Monoclinic RbAlS2 from first principles

The starting structure is a calculated one from the Alexandria database (agm002197510).

The geometry is from r2SCAN (our DFT code, 500 eV cutoff) under symmetry constraints. Single-point runs followed with the hybrid HSE06 (our DFT code) and PBEsol+D3(BJ)+SOC (GPAW). Values from PBEsol (our DFT code) follow a separate relaxation.

Computing times, on virtual CPUs of a shared AMD EPYC server
Method | k-points | One run
r2SCAN (our DFT code) | 5×5×5 | 57 s on 1 CPU
PBEsol (our DFT code) | 5×5×5 | 32 s on 1 CPU
PBEsol+D3(BJ)+SOC (GPAW) | 5×5×5 | not given
r2SCAN+D4 (our DFT code) | 5×5×5 | 25 s on 1 CPU
r2SCAN-L (VASP) | 5×5×5 | not given
PBE0 (Quantum ESPRESSO) | 3×3×3 | not given
HSE06 (our DFT code) | 3×3×3 | 46 s on 1 CPU
HSE06+BSE (VASP) | 4×4×5 | not given
One run is the wall time to compute the 8-atom cell from scratch, at fixed geometry with those k-points, plus any analysis of its bands, orbitals and charges, which differs between methods. The time of a method with +BSE in its name includes its semilocal bands and screening, but not the run whose gap it borrows.

The formation energy's elemental references include the S8 molecule.

Monoclinic, C2/c (No. 15), with a = 7.433 Å, b = 11.713 Å, c = 5.742 Å, β = 113.8°
Al 4e (0, 0.4958, 1/4)
S 8f (0.316, 0.1026, 0.397)
Rb 4e (0, 0.1432, 3/4)

Rb has 8 S at 3.52 to 3.70 Å; Al has 4 S at 2.25 to 2.26 Å.

Property | Method and value
Band gap (eV) | r2SCAN gives 3.93, HSE06 gives 4.38, PBEsol gives 3.27, PBEsol+D3(BJ)+SOC gives 3.19
Formation energy (eV/atom) | r2SCAN gives −1.537, PBEsol gives −1.315
Volume per atom (Å³) | r2SCAN gives 28.59, PBEsol gives 27.76
Mean static permittivity | r2SCAN gives 7.4, PBEsol gives 8.4
Bulk modulus (GPa) | PBEsol gives 17
Harmonic-mean electron mass (m_e) | r2SCAN gives 0.340, PBEsol gives 0.320, PBEsol+D3(BJ)+SOC gives 0.324
Harmonic-mean hole mass (m_e) | r2SCAN gives 1.69, PBEsol gives 1.58, PBEsol+D3(BJ)+SOC gives 1.65
Long-wavelength refractive index | r2SCAN gives 1.80, PBEsol gives 1.89
Shear modulus (GPa) | PBEsol gives 9
Debye temperature from elasticity (K) | PBEsol gives 199

In r2SCAN the gap is nearly direct; the valence edge is mainly S p; the conduction edge is mainly Rb s and S s. Excitons were added by the Bethe-Salpeter equation (HSE06+BSE, in VASP), on PBEsol bands moved rigidly to the gap of HSE06. The equation's k-mesh and limited bands can put its refractive index 5% off, or 10% near the absorption edge. HSE06's gap is often 1 to 3 eV too narrow in a wide-gap crystal, and about 1 eV in a thin film, which puts the excitons too low by as much, and an index up to 15% too high. In HSE06+BSE, the mean refractive index at 589 nm is 2.06. The cohesive energies that follow leave out zero-point motion and spin-orbit coupling. Auxiliary-field quantum Monte Carlo (AFQMC, in our DFT code with VASP) gives a cohesive energy of 4.13 ± 0.08 eV/atom at the r2SCAN geometry, while PBEsol gives 4.15, r2SCAN gives 4.08, Hartree-Fock gives 2.85 and the RPA on Hartree-Fock's orbitals gives 3.88.

At 0 K, r2SCAN finds no imaginary vibration at the zone centre.